Relaxed structures: In2PAs

In In2PAs, one As atom in 8 was replaced by Si or S. All runs used one cell of 32 atoms, in which the atoms and the lattice relaxed.

S substituting for As in In2PAs (P-4m2), 1 in 8, relaxed in PBE:
{"group": "I-42m", "cell": {"a": 12.153, "c": 12.185}, "sites": [["As", "2b", 0, 0, 0.5], ["As", "4c", 0, 0.5, 0], ["As", "8i", 0.249, 0.249, 0.9987], ["In", "8i", 0.1255, 0.1255, 0.6284], ["In", "8i", 0.1257, 0.1257, 0.1305], ["In", "16j", 0.1242, 0.3747, 0.3703], ["P", "16j", 0.0014, 0.2492, 0.7506], ["S", "2a", 0, 0, 0]]}
